Relaxed structures: Mg2RuH6

A uniaxial stress strained Mg2RuH6 along [111]. Positive strain is tensile. The atoms and the rest of the lattice relaxed, so that the only stress is the imposed one.

Mg2RuH6 (Fm-3m), relaxed in HSE06 (VASP):
{"group": "Fm-3m", "cell": {"a": 6.577}, "sites": [["H", "24e", 0, 0, 0.2536], ["Mg", "8c", 0.25, 0.25, 0.25], ["Ru", "4a", 0, 0, 0]]}

Mg2RuH6 (Fm-3m), -2% uniaxial strain along [111], relaxed in HSE06 (VASP):
{"group": "R-3m", "cell": {"a": 4.672, "c": 11.164}, "sites": [["H", "18h", 0.0049, 0.5024, 0.2481], ["Mg", "6c", 0, 0, 0.2508], ["Ru", "3a", 0, 0, 0]]}

Mg2RuH6 (Fm-3m), -2% uniaxial strain along [111], relaxed in PBEsol (GPAW):
{"group": "R-3m", "cell": {"a": 4.666, "c": 11.149}, "sites": [["H", "18h", 0.0062, 0.5031, 0.2476], ["Mg", "6c", 0, 0, 0.2509], ["Ru", "3a", 0, 0, 0]]}

Mg2RuH6 (Fm-3m), -2% uniaxial strain along [111], relaxed in r2SCAN (VASP):
{"group": "R-3m", "cell": {"a": 4.684, "c": 11.191}, "sites": [["H", "18h", 0.0041, 0.502, 0.2483], ["Mg", "6c", 0, 0, 0.2508], ["Ru", "3a", 0, 0, 0]]}

Mg2RuH6 (Fm-3m), -1% uniaxial strain along [111], relaxed in HSE06 (VASP):
{"group": "R-3m", "cell": {"a": 4.661, "c": 11.278}, "sites": [["H", "18h", 0.0049, 0.5024, 0.2485], ["Mg", "6c", 0, 0, 0.2503], ["Ru", "3a", 0, 0, 0]]}

Mg2RuH6 (Fm-3m), -1% uniaxial strain along [111], relaxed in PBEsol (GPAW):
{"group": "R-3m", "cell": {"a": 4.655, "c": 11.263}, "sites": [["H", "18h", 0.0063, 0.5031, 0.248], ["Mg", "6c", 0, 0, 0.2504], ["Ru", "3a", 0, 0, 0]]}

Mg2RuH6 (Fm-3m), -1% uniaxial strain along [111], relaxed in r2SCAN (VASP):
{"group": "R-3m", "cell": {"a": 4.673, "c": 11.306}, "sites": [["H", "18h", 0.0041, 0.5021, 0.2487], ["Mg", "6c", 0, 0, 0.2503], ["Ru", "3a", 0, 0, 0]]}

Mg2RuH6 (Fm-3m), +1% uniaxial strain along [111], relaxed in HSE06 (VASP):
{"group": "R-3m", "cell": {"a": 4.64, "c": 11.506}, "sites": [["H", "18h", 0.0048, 0.5024, 0.2491], ["Mg", "6c", 0, 0, 0.2498], ["Ru", "3a", 0, 0, 0]]}

Mg2RuH6 (Fm-3m), +1% uniaxial strain along [111], relaxed in PBEsol (GPAW):
{"group": "R-3m", "cell": {"a": 4.635, "c": 11.49}, "sites": [["H", "18h", 0.0063, 0.5031, 0.2488], ["Mg", "6c", 0, 0, 0.2497], ["Ru", "3a", 0, 0, 0]]}

Mg2RuH6 (Fm-3m), +1% uniaxial strain along [111], relaxed in r2SCAN (VASP):
{"group": "R-3m", "cell": {"a": 4.652, "c": 11.534}, "sites": [["H", "18h", 0.004, 0.502, 0.2493], ["Mg", "6c", 0, 0, 0.2497], ["Ru", "3a", 0, 0, 0]]}

Mg2RuH6 (Fm-3m), +2% uniaxial strain along [111], relaxed in HSE06 (VASP):
{"group": "R-3m", "cell": {"a": 4.631, "c": 11.62}, "sites": [["H", "18h", 0.0047, 0.5023, 0.2495], ["Mg", "6c", 0, 0, 0.2497], ["Ru", "3a", 0, 0, 0]]}

Mg2RuH6 (Fm-3m), +2% uniaxial strain along [111], relaxed in PBEsol (GPAW):
{"group": "R-3m", "cell": {"a": 4.625, "c": 11.604}, "sites": [["H", "18h", 0.0062, 0.5031, 0.2492], ["Mg", "6c", 0, 0, 0.2495], ["Ru", "3a", 0, 0, 0]]}

Mg2RuH6 (Fm-3m), +2% uniaxial strain along [111], relaxed in r2SCAN (VASP):
{"group": "R-3m", "cell": {"a": 4.642, "c": 11.648}, "sites": [["H", "18h", 0.0039, 0.5019, 0.2497], ["Mg", "6c", 0, 0, 0.2496], ["Ru", "3a", 0, 0, 0]]}

Mg2RuH6 (Fm-3m), +2% uniaxial strain along [111], other dimensions held, relaxed in HSE06 (VASP):
{"group": "R-3m", "cell": {"a": 4.651, "c": 11.62}, "sites": [["H", "18h", 0.0038, 0.5019, 0.2496], ["Mg", "6c", 0, 0, 0.2498], ["Ru", "3a", 0, 0, 0]]}

Mg2RuH6 (Fm-3m), +2% uniaxial strain along [111], other dimensions held, relaxed in PBEsol (GPAW):
{"group": "R-3m", "cell": {"a": 4.644, "c": 11.604}, "sites": [["H", "18h", 0.0053, 0.5027, 0.2493], ["Mg", "6c", 0, 0, 0.2496], ["Ru", "3a", 0, 0, 0]]}

Mg2RuH6 (Fm-3m), +2% uniaxial strain along [111], other dimensions held, relaxed in r2SCAN (VASP):
{"group": "R-3m", "cell": {"a": 4.662, "c": 11.648}, "sites": [["H", "18h", 0.003, 0.5015, 0.2498], ["Mg", "6c", 0, 0, 0.2497], ["Ru", "3a", 0, 0, 0]]}
